Crystal record: Ta2NbAsP2 (Amm2)

The starting structure is that of TaP (P-6m2), with 1/3 of the P replaced by As and 1/3 of the Ta replaced by Nb in one ordered arrangement.

Structure relaxed by r2SCAN in our DFT code. Relaxed separately: PBEsol (our DFT code).

Computing times, on virtual CPUs of a shared AMD EPYC server
Method | k-points | One run
r2SCAN (our DFT code) | 11×8×8 | 86 s on 1 CPU
PBEsol (our DFT code) | 11×8×8 | 47 s on 1 CPU
mBEEF (VASP) | 11×8×8 | not given
r2SCAN+SOC (our DFT code) | 11×8×8 | 72 s on 2 CPUs
HSE06 (our DFT code) | 9×7×7 | 77 s on 4 CPUs
PBEsol+DMFT (w2dynamics) | 12×8×8 | not given
One run is the wall time to compute the 6-atom cell from scratch, at fixed geometry with those k-points, plus any analysis of its bands, orbitals and charges, which differs between methods. DMFT's k-points and times are for primitive cells, which can have fewer atoms, and one run covers its bands and all the iterations of its loop.

The formation energy's elemental references include orthorhombic P. The plasma energy is the unscreened one, from the bands' slopes on the Fermi surface, which was sampled on a fine grid of its own, and not on the k-mesh. It is not the plasmon's energy, which is shifted by transitions between bands. Among metals that have been measured, Drude fits to optical data mostly come within 10% of such values for simple and noble metals. They are up to about 40% lower for transition metals and their compounds, and lower still for strongly correlated ones. The mean over directions is a root mean square. Spin-orbit coupling can matter with Ta: in tests on metals with 5d elements, it lowered the plasma energy by 5% typically and 17% at most. The product ρλ of resistivity and mean free path follows from the Fermi surface alone, which was sampled on a fine grid of its own, and not on the k-mesh. It assumes one mean free path λ for all electrons, and gives neither ρ nor λ by itself. The smaller it is, the less resistivity a thin film's or wire's surfaces add. As a guide to real films it is rough: among metals that have been measured, fits to resistivity against thickness match it for some, and are larger for most, at times tenfold. The mean over directions is a harmonic one. Spin-orbit coupling can matter with Ta: in tests on W and Pt, it raised ρλ by 10 to 25%.

{"space_group": "Amm2 (No. 38)", "abc_angstrom": [3.358, 10.073, 5.811], "angles": [90, 90, 90], "sites": [["P", "4e", 0.5, 0.1672, 0.4994], ["As", "2b", 0.5, 0, 0.0009], ["Nb", "2a", 0, 0, 0.6562], ["Ta", "4d", 0, 0.1722, 0.172]]}

At 0 K, r2SCAN finds no imaginary vibration in a supercell of 96 atoms.

Property | r2SCAN | PBEsol
Formation energy (eV/atom) | −0.926 | −0.917
Volume per atom (Å³) | 16.38 | 16.02
Drude plasma energy (mean over directions), in eV | 2.08 | 2.01
Resistivity times mean free path, ρλ (mean over directions), in 10⁻¹⁶ Ω m² | 50.6 | 52.6

It has no band gap in r2SCAN, and the states at the Fermi level are mainly Ta d and Nb d. It has none in HSE06 either. Dynamical mean-field theory (PBEsol+DMFT in w2dynamics; U = 3 eV and J = 0.48 eV on Nb d; a static U of 2 eV on As p and 2 eV on P p) describes the paramagnet at 600 K. Such results depend on U and J, and some true Mott insulators stay metals. The paramagnet is a Fermi liquid. It has a mass enhancement of 1.0 and no large unscreened d moment.